Li2CdSiO4 (C2/m)

The starting structure is that of LiAlO2 (R-3m), with Al replaced by equal parts of Cd and Si in one ordered arrangement.

We optimised the atoms and lattice with plane-wave PBEsol in Quantum ESPRESSO, keeping the symmetry. We then ran the hybrid HSE06@PBE (GPAW) and r2SCAN (VASP) on the result. For comparison we relaxed it with the machine-learned potential MACE-MPA-0.

Computing times, on virtual CPUs of a shared server
Method | k-points | One run
PBEsol (Quantum ESPRESSO) | 10×10×5 | 2.3 min on 6 CPUs
r2SCAN (VASP) | 10×10×5 | not given
HSE06@PBE (GPAW) | 6×6×3 | not given
MACE-MPA-0 | n/a | under 1 s on 1 CPU
One run is the wall time to compute the 8-atom cell from scratch, at fixed geometry with those k-points, plus any analysis of its bands, orbitals and charges, which differs between methods.

data_Li2CdSiO4
_symmetry_space_group_name_H-M 'C2/m'
_symmetry_Int_Tables_number 12
_cell_length_a 9.668
_cell_length_b 2.824
_cell_length_c 5.679
_cell_angle_alpha 90
_cell_angle_beta 95.72
_cell_angle_gamma 90
loop_
_atom_site_label
_atom_site_fract_x
_atom_site_fract_y
_atom_site_fract_z
Li1 0.2344 0 0.1923
O1 0.8932 0 0.1065
O2 0.6085 0 0.2683
Si1 0 0.5 0
Cd1 0 0 0.5

Li has 5 O at 1.94 to 2.18 Å; Cd has 6 O at 2.26 to 2.37 Å; Si has 6 O at 1.76 to 1.88 Å.

Property | Method and value
Band gap (eV) | PBEsol gives 2.30, HSE06@PBE gives 3.96, r2SCAN gives 2.87
Formation energy (eV/atom) | PBEsol gives −2.045, MACE-MPA-0 gives −2.076
Volume per atom (Å³) | PBEsol gives 9.64, MACE-MPA-0 gives 10.10
Bulk modulus (GPa) | MACE-MPA-0 gives 102
Harmonic-mean electron mass (m_e) | PBEsol gives 0.442, r2SCAN gives 0.459
Harmonic-mean hole mass (m_e) | PBEsol gives 1.26, r2SCAN gives 1.30
Shear modulus (GPa) | MACE-MPA-0 gives 43

In PBEsol the gap is indirect; the valence edge is mainly O p.

At 0 K, PBEsol in the program VASP finds no imaginary vibration at the zone centre.